Relaxed structures: AlBAs2

A uniaxial stress strained AlBAs2 along [001]. Positive strain is tensile. The atoms and the rest of the lattice relaxed, so that the only stress is the imposed one.

AlBAs2 (P-4m2), relaxed in MS2 (VASP):
{"group": "P-4m2", "cell": {"a": 3.651, "c": 5.409}, "sites": [["Al", "1c", 0.5, 0.5, 0.5], ["As", "2g", 0, 0.5, 0.2119], ["B", "1a", 0, 0, 0]]}

AlBAs2 (P-4m2), -1.6% uniaxial strain along [001], relaxed in r2SCAN (VASP):
{"group": "P-4m2", "cell": {"a": 3.677, "c": 5.33}, "sites": [["Al", "1c", 0.5, 0.5, 0.5], ["As", "2g", 0, 0.5, 0.2134], ["B", "1a", 0, 0, 0]]}

AlBAs2 (P-4m2), -1.6% uniaxial strain along [001], relaxed in PBEsol (Quantum ESPRESSO):
{"group": "P-4m2", "cell": {"a": 3.665, "c": 5.336}, "sites": [["Al", "1c", 0.5, 0.5, 0.5], ["As", "2g", 0, 0.5, 0.2113], ["B", "1a", 0, 0, 0]]}

AlBAs2 (P-4m2), -1.6% uniaxial strain along [001], relaxed in LDA (GPAW):
{"group": "P-4m2", "cell": {"a": 3.634, "c": 5.296}, "sites": [["Al", "1c", 0.5, 0.5, 0.5], ["As", "2g", 0, 0.5, 0.2109], ["B", "1a", 0, 0, 0]]}

AlBAs2 (P-4m2), -1.6% uniaxial strain along [001], relaxed in MS2 (VASP):
{"group": "P-4m2", "cell": {"a": 3.668, "c": 5.323}, "sites": [["Al", "1c", 0.5, 0.5, 0.5], ["As", "2g", 0, 0.5, 0.2121], ["B", "1a", 0, 0, 0]]}

AlBAs2 (P-4m2), -0.8% uniaxial strain along [001], relaxed in r2SCAN (VASP):
{"group": "P-4m2", "cell": {"a": 3.668, "c": 5.374}, "sites": [["Al", "1c", 0.5, 0.5, 0.5], ["As", "2g", 0, 0.5, 0.2132], ["B", "1a", 0, 0, 0]]}

AlBAs2 (P-4m2), -0.8% uniaxial strain along [001], relaxed in PBEsol (Quantum ESPRESSO):
{"group": "P-4m2", "cell": {"a": 3.656, "c": 5.379}, "sites": [["Al", "1c", 0.5, 0.5, 0.5], ["As", "2g", 0, 0.5, 0.2112], ["B", "1a", 0, 0, 0]]}

AlBAs2 (P-4m2), -0.8% uniaxial strain along [001], relaxed in LDA (GPAW):
{"group": "P-4m2", "cell": {"a": 3.625, "c": 5.339}, "sites": [["Al", "1c", 0.5, 0.5, 0.5], ["As", "2g", 0, 0.5, 0.2108], ["B", "1a", 0, 0, 0]]}

AlBAs2 (P-4m2), -0.8% uniaxial strain along [001], relaxed in MS2 (VASP):
{"group": "P-4m2", "cell": {"a": 3.659, "c": 5.366}, "sites": [["Al", "1c", 0.5, 0.5, 0.5], ["As", "2g", 0, 0.5, 0.212], ["B", "1a", 0, 0, 0]]}

AlBAs2 (P-4m2), +0.8% uniaxial strain along [001], relaxed in r2SCAN (VASP):
{"group": "P-4m2", "cell": {"a": 3.652, "c": 5.46}, "sites": [["Al", "1c", 0.5, 0.5, 0.5], ["As", "2g", 0, 0.5, 0.2129], ["B", "1a", 0, 0, 0]]}

AlBAs2 (P-4m2), +0.8% uniaxial strain along [001], relaxed in PBEsol (Quantum ESPRESSO):
{"group": "P-4m2", "cell": {"a": 3.639, "c": 5.466}, "sites": [["Al", "1c", 0.5, 0.5, 0.5], ["As", "2g", 0, 0.5, 0.2109], ["B", "1a", 0, 0, 0]]}

AlBAs2 (P-4m2), +0.8% uniaxial strain along [001], relaxed in LDA (GPAW):
{"group": "P-4m2", "cell": {"a": 3.607, "c": 5.425}, "sites": [["Al", "1c", 0.5, 0.5, 0.5], ["As", "2g", 0, 0.5, 0.2105], ["B", "1a", 0, 0, 0]]}

AlBAs2 (P-4m2), +0.8% uniaxial strain along [001], relaxed in MS2 (VASP):
{"group": "P-4m2", "cell": {"a": 3.643, "c": 5.453}, "sites": [["Al", "1c", 0.5, 0.5, 0.5], ["As", "2g", 0, 0.5, 0.2118], ["B", "1a", 0, 0, 0]]}

AlBAs2 (P-4m2), +1.6% uniaxial strain along [001], relaxed in r2SCAN (VASP):
{"group": "P-4m2", "cell": {"a": 3.644, "c": 5.504}, "sites": [["Al", "1c", 0.5, 0.5, 0.5], ["As", "2g", 0, 0.5, 0.2127], ["B", "1a", 0, 0, 0]]}

AlBAs2 (P-4m2), +1.6% uniaxial strain along [001], relaxed in PBEsol (Quantum ESPRESSO):
{"group": "P-4m2", "cell": {"a": 3.631, "c": 5.509}, "sites": [["Al", "1c", 0.5, 0.5, 0.5], ["As", "2g", 0, 0.5, 0.2108], ["B", "1a", 0, 0, 0]]}

AlBAs2 (P-4m2), +1.6% uniaxial strain along [001], relaxed in LDA (GPAW):
{"group": "P-4m2", "cell": {"a": 3.599, "c": 5.468}, "sites": [["Al", "1c", 0.5, 0.5, 0.5], ["As", "2g", 0, 0.5, 0.2104], ["B", "1a", 0, 0, 0]]}

AlBAs2 (P-4m2), +1.6% uniaxial strain along [001], relaxed in MS2 (VASP):
{"group": "P-4m2", "cell": {"a": 3.635, "c": 5.496}, "sites": [["Al", "1c", 0.5, 0.5, 0.5], ["As", "2g", 0, 0.5, 0.2116], ["B", "1a", 0, 0, 0]]}

AlBAs2 (P-4m2), +1.6% uniaxial strain along [001], other dimensions held, relaxed in r2SCAN (VASP):
{"group": "P-4m2", "cell": {"a": 3.66, "c": 5.504}, "sites": [["Al", "1c", 0.5, 0.5, 0.5], ["As", "2g", 0, 0.5, 0.213], ["B", "1a", 0, 0, 0]]}

AlBAs2 (P-4m2), +1.6% uniaxial strain along [001], other dimensions held, relaxed in PBEsol (Quantum ESPRESSO):
{"group": "P-4m2", "cell": {"a": 3.647, "c": 5.509}, "sites": [["Al", "1c", 0.5, 0.5, 0.5], ["As", "2g", 0, 0.5, 0.211], ["B", "1a", 0, 0, 0]]}

AlBAs2 (P-4m2), +1.6% uniaxial strain along [001], other dimensions held, relaxed in LDA (GPAW):
{"group": "P-4m2", "cell": {"a": 3.616, "c": 5.468}, "sites": [["Al", "1c", 0.5, 0.5, 0.5], ["As", "2g", 0, 0.5, 0.2106], ["B", "1a", 0, 0, 0]]}

AlBAs2 (P-4m2), +1.6% uniaxial strain along [001], other dimensions held, relaxed in MS2 (VASP):
{"group": "P-4m2", "cell": {"a": 3.651, "c": 5.496}, "sites": [["Al", "1c", 0.5, 0.5, 0.5], ["As", "2g", 0, 0.5, 0.2118], ["B", "1a", 0, 0, 0]]}
